Relaxed structures: CoAl

Films of CoAl with (110) faces were cut to different thicknesses. Each has the bulk's composition, and bare surfaces. The in-plane lattice was held at the bulk's, and all atoms relaxed.

The (110) surface of CoAl (Pm-3m), 4.0 Å film, relaxed in PBE (VASP):
4
Lattice="2.8511 0 0 0 4.0321 0 0 0 15.0203" pbc="T T F"
Al 0 2.016 6.418
Co 1.426 0 6.583
Co 1.426 2.016 8.437
Al 0 0 8.602

The (110) surface of CoAl (Pm-3m), 16.2 Å film, relaxed in PBE (VASP):
16
Lattice="2.8511 0 0 0 4.0321 0 0 0 27.1422" pbc="T T F"
Al 0 2.016 6.409
Co 1.426 0 6.595
Al 0 0 8.521
Co 1.426 2.016 8.552
Al 0 2.016 10.538
Co 1.426 0 10.559
Al 0 0 12.561
Co 1.426 2.016 12.567
Co 1.426 0 14.575
Al 0 2.016 14.581
Al 0 0 16.605
Co 1.426 2.016 16.584
Co 1.426 0 18.59
Al 0 2.016 18.621
Co 1.426 2.016 20.547
Al 0 0 20.733

The (110) surface of CoAl (Pm-3m), 22.2 Å film, relaxed in PBE (VASP):
22
Lattice="2.8511 0 0 0 4.0321 0 0 0 33.2031" pbc="T T F"
Al 0 2.016 6.413
Co 1.426 0 6.599
Al 0 0 8.525
Co 1.426 2.016 8.556
Al 0 2.016 10.541
Co 1.426 0 10.562
Al 0 0 12.564
Co 1.426 2.016 12.574
Co 1.426 0 14.586
Al 0 2.016 14.584
Al 0 0 16.602
Co 1.426 2.016 16.602
Co 1.426 0 18.617
Al 0 2.016 18.619
Al 0 0 20.64
Co 1.426 2.016 20.629
Co 1.426 0 22.641
Al 0 2.016 22.662
Co 1.426 2.016 24.647
Al 0 0 24.678
Co 1.426 0 26.604
Al 0 2.016 26.79
